Relaxed structures: Y6Pd3In23Sn

A second Sn atom was put on In sites at different distances from the first, in Sn-doped Y2PdIn8. All runs used one cell of 33 atoms, in which the atoms and the lattice relaxed.

Y6Pd3In23Sn (P2/m), relaxed in r2SCAN:
{"group": "P2/m", "cell": {"a": 6.602, "b": 12.024, "c": 10.434, "beta": 108.41}, "sites": [["In", "1e", 0.5, 0.5, 0], ["In", "2i", 0, 0.1257, 0], ["In", "2j", 0.5, 0.1261, 0], ["In", "2l", 0.5, 0.3075, 0.5], ["In", "2n", 0.1676, 0.5, 0.3369], ["In", "2n", 0.3351, 0.5, 0.6667], ["In", "4o", 0.166, 0.1259, 0.333], ["In", "4o", 0.1697, 0.3075, 0.8312], ["In", "4o", 0.3351, 0.1255, 0.6664], ["Pd", "1c", 0, 0, 0.5], ["Pd", "2m", 0.3325, 0, 0.1664], ["Sn", "1b", 0, 0.5, 0], ["Y", "2k", 0, 0.3115, 0.5], ["Y", "4o", 0.3285, 0.3135, 0.1648]]}

Y6Pd3In23Sn (P2/m), relaxed in PBEsol:
{"group": "P2/m", "cell": {"a": 6.54, "b": 11.895, "c": 10.344, "beta": 108.39}, "sites": [["In", "1b", 0, 0.5, 0], ["In", "2i", 0, 0.127, 0], ["In", "2j", 0.5, 0.1267, 0], ["In", "2l", 0.5, 0.309, 0.5], ["In", "2n", 0.1685, 0.5, 0.3334], ["In", "2n", 0.3307, 0.5, 0.6636], ["In", "4o", 0.1618, 0.3091, 0.8314], ["In", "4o", 0.1687, 0.1264, 0.3337], ["In", "4o", 0.3329, 0.1268, 0.6671], ["Pd", "1c", 0, 0, 0.5], ["Pd", "2m", 0.3338, 0, 0.1664], ["Sn", "1e", 0.5, 0.5, 0], ["Y", "2k", 0, 0.3114, 0.5], ["Y", "4o", 0.3362, 0.3133, 0.1651]]}

Y6Pd3In22Sn2 (P1), close pair, relaxed in r2SCAN:
33
Lattice="4.6654 4.6491 0.0012 -9.3625 4.6809 -0.0038 0.0043 -0.0013 12.0538" pbc="T T T"
Pd 0.001 0.005 0.001
Pd -4.684 4.669 0.007
Pd -0.01 4.654 0.005
In 0.001 2.328 1.523
In -7.025 4.68 1.521
In -2.348 4.66 1.51
In 2.33 4.653 1.528
In -4.689 7.007 1.517
In -0.023 6.983 1.507
In -2.379 2.335 3.706
Y -4.684 4.666 3.743
In -6.997 7.01 3.709
In -2.348 6.99 3.702
Y 0.01 0.029 3.769
Y -0.02 4.635 3.765
Sn -0.028 2.331 6
In -6.994 4.643 6
In -2.376 4.681 6.031
In 2.329 4.667 6.005
In -4.664 7.008 6.002
In -0.025 6.98 6.032
Y 0.015 0.035 8.273
In -2.375 2.327 8.343
Y 0.005 4.606 8.274
Y -4.702 4.689 8.295
In -2.353 6.997 8.343
Sn -6.991 7.011 8.356
In -2.345 4.662 10.53
In -0.021 6.983 10.535
In -0.018 2.33 10.561
In -7.016 4.661 10.557
In 2.33 4.669 10.556
In -4.665 7.002 10.56

Y6Pd3In22Sn2 (P1), close pair, relaxed in PBEsol:
33
Lattice="4.6244 4.6056 0.001 -9.2846 4.6414 -0.0036 0.0039 -0.0013 11.9236" pbc="T T T"
Pd 0.001 0.005 0.003
Pd -4.646 4.628 0.006
Pd -0.011 4.612 0.004
In 0 2.307 1.518
In -6.966 4.641 1.515
In -2.329 4.618 1.504
In 2.308 4.61 1.521
In -4.65 6.945 1.513
In -0.025 6.92 1.503
Y 0.009 0.027 3.727
In -2.358 2.315 3.683
Y -4.645 4.625 3.703
Y -0.022 4.596 3.721
In -6.941 6.949 3.688
In -2.329 6.927 3.68
Sn -0.026 2.31 5.939
In -6.938 4.606 5.937
In 2.307 4.624 5.941
In -4.626 6.945 5.937
In -2.355 4.636 5.966
In -0.027 6.918 5.965
Y 0.014 0.029 8.189
In -2.352 2.306 8.234
Y -4.663 4.646 8.208
Y 0.001 4.57 8.189
Sn -6.939 6.949 8.238
In -2.336 6.935 8.235
In -0.019 2.308 10.433
In -6.959 4.623 10.432
In -2.327 4.619 10.406
In 2.309 4.625 10.43
In -4.628 6.94 10.434
In -0.023 6.92 10.411

Y6Pd3In22Sn2 (P2), middle pair, relaxed in r2SCAN:
{"group": "P2", "cell": {"a": 6.597, "b": 12.01, "c": 10.458, "beta": 108.01}, "sites": [["In", "1a", 0, 0.1266, 0], ["In", "1a", 0, 0.5, 0], ["In", "1a", 0, 0.8742, 0], ["In", "1c", 0.5, 0.1283, 0], ["In", "1d", 0.5, 0.3071, 0.5], ["In", "1d", 0.5, 0.6918, 0.5], ["In", "2e", 0.1567, 0.6906, 0.8288], ["In", "2e", 0.1594, 0.3081, 0.8305], ["In", "2e", 0.1687, 0.8749, 0.3332], ["In", "2e", 0.1692, 0.1254, 0.3331], ["In", "2e", 0.1703, 0.4994, 0.3341], ["In", "2e", 0.3305, 0.4998, 0.663], ["In", "2e", 0.3309, 0.8741, 0.6648], ["In", "2e", 0.3323, 0.1261, 0.6669], ["Pd", "1b", 0, 0.0008, 0.5], ["Pd", "2e", 0.3361, 0.9995, 0.1652], ["Sn", "1c", 0.5, 0.5004, 0], ["Sn", "1c", 0.5, 0.8737, 0], ["Y", "1b", 0, 0.311, 0.5], ["Y", "1b", 0, 0.6885, 0.5], ["Y", "2e", 0.338, 0.3134, 0.1651], ["Y", "2e", 0.3386, 0.6875, 0.164]]}

Y6Pd3In22Sn2 (P2), middle pair, relaxed in PBEsol:
{"group": "P2", "cell": {"a": 6.545, "b": 11.884, "c": 10.358, "beta": 108.04}, "sites": [["In", "1a", 0, 0.1273, 0], ["In", "1a", 0, 0.5, 0], ["In", "1a", 0, 0.8732, 0], ["In", "1c", 0.5, 0.1295, 0], ["In", "1d", 0.5, 0.3086, 0.5], ["In", "1d", 0.5, 0.6904, 0.5], ["In", "2e", 0.1575, 0.6893, 0.8291], ["In", "2e", 0.16, 0.3096, 0.8307], ["In", "2e", 0.1685, 0.874, 0.3332], ["In", "2e", 0.1692, 0.1263, 0.3331], ["In", "2e", 0.1704, 0.4994, 0.3343], ["In", "2e", 0.3304, 0.4998, 0.6636], ["In", "2e", 0.331, 0.8732, 0.665], ["In", "2e", 0.3324, 0.1269, 0.6672], ["Pd", "1b", 0, 0.0009, 0.5], ["Pd", "2e", 0.336, 0.9993, 0.1652], ["Sn", "1c", 0.5, 0.5002, 0], ["Sn", "1c", 0.5, 0.8729, 0], ["Y", "1b", 0, 0.3108, 0.5], ["Y", "1b", 0, 0.6887, 0.5], ["Y", "2e", 0.3374, 0.3132, 0.1653], ["Y", "2e", 0.338, 0.6878, 0.1641]]}

Y6Pd3In22Sn2 (P2), far pair, relaxed in r2SCAN:
{"group": "P2", "cell": {"a": 6.596, "b": 12.014, "c": 10.472, "beta": 108.29}, "sites": [["In", "1a", 0, 0.4998, 0], ["In", "1a", 0, 0.8715, 0], ["In", "1c", 0.5, 0.1255, 0], ["In", "1c", 0.5, 0.8738, 0], ["In", "1d", 0.5, 0.3078, 0.5], ["In", "1d", 0.5, 0.6928, 0.5], ["In", "2e", 0.1627, 0.6915, 0.8307], ["In", "2e", 0.1628, 0.3094, 0.8291], ["In", "2e", 0.1676, 0.8742, 0.3333], ["In", "2e", 0.1696, 0.5002, 0.334], ["In", "2e", 0.1698, 0.1254, 0.3361], ["In", "2e", 0.3311, 0.5003, 0.6628], ["In", "2e", 0.3332, 0.1256, 0.668], ["In", "2e", 0.3341, 0.8744, 0.6677], ["Pd", "1b", 0, 0.999, 0.5], ["Pd", "2e", 0.3304, 0.0005, 0.1651], ["Sn", "1a", 0, 0.127, 0], ["Sn", "1c", 0.5, 0.5003, 0], ["Y", "1b", 0, 0.3113, 0.5], ["Y", "1b", 0, 0.6892, 0.5], ["Y", "2e", 0.3348, 0.3127, 0.1638], ["Y", "2e", 0.336, 0.6868, 0.1652]]}

Y6Pd3In22Sn2 (P2), far pair, relaxed in PBEsol:
{"group": "P2", "cell": {"a": 6.537, "b": 11.888, "c": 10.377, "beta": 108.26}, "sites": [["In", "1a", 0, 0.4998, 0], ["In", "1a", 0, 0.8705, 0], ["In", "1c", 0.5, 0.1267, 0], ["In", "1c", 0.5, 0.873, 0], ["In", "1d", 0.5, 0.3093, 0.5], ["In", "1d", 0.5, 0.6913, 0.5], ["In", "2e", 0.1629, 0.6899, 0.8308], ["In", "2e", 0.1632, 0.3109, 0.8293], ["In", "2e", 0.1676, 0.8733, 0.3333], ["In", "2e", 0.1694, 0.5002, 0.334], ["In", "2e", 0.17, 0.1264, 0.3361], ["In", "2e", 0.3312, 0.5003, 0.6632], ["In", "2e", 0.333, 0.1264, 0.6682], ["In", "2e", 0.3341, 0.8735, 0.6678], ["Pd", "1b", 0, 0.9991, 0.5], ["Pd", "2e", 0.3302, 0.0005, 0.165], ["Sn", "1a", 0, 0.1276, 0], ["Sn", "1c", 0.5, 0.5002, 0], ["Y", "1b", 0, 0.3113, 0.5], ["Y", "1b", 0, 0.6892, 0.5], ["Y", "2e", 0.3345, 0.3124, 0.1641], ["Y", "2e", 0.3358, 0.6871, 0.1653]]}

Y2PdIn8 (P2/m), relaxed in r2SCAN:
{"group": "P2/m", "cell": {"a": 4.654, "b": 12.038, "c": 4.666, "beta": 90.39}, "sites": [["In", "1e", 0.5, 0.5, 0], ["In", "1f", 0, 0.5, 0.5], ["In", "2j", 0.5, 0.1259, 0], ["In", "2k", 0, 0.1259, 0.5], ["In", "2l", 0.5, 0.3085, 0.5], ["Pd", "1a", 0, 0, 0], ["Y", "2i", 0, 0.3121, 0]]}

Y2PdIn8 (P2/m), relaxed in PBEsol:
{"group": "P2/m", "cell": {"a": 4.609, "b": 11.923, "c": 4.622, "beta": 90.35}, "sites": [["In", "1e", 0.5, 0.5, 0], ["In", "1f", 0, 0.5, 0.5], ["In", "2j", 0.5, 0.1268, 0], ["In", "2k", 0, 0.1268, 0.5], ["In", "2l", 0.5, 0.3099, 0.5], ["Pd", "1a", 0, 0, 0], ["Y", "2i", 0, 0.312, 0]]}
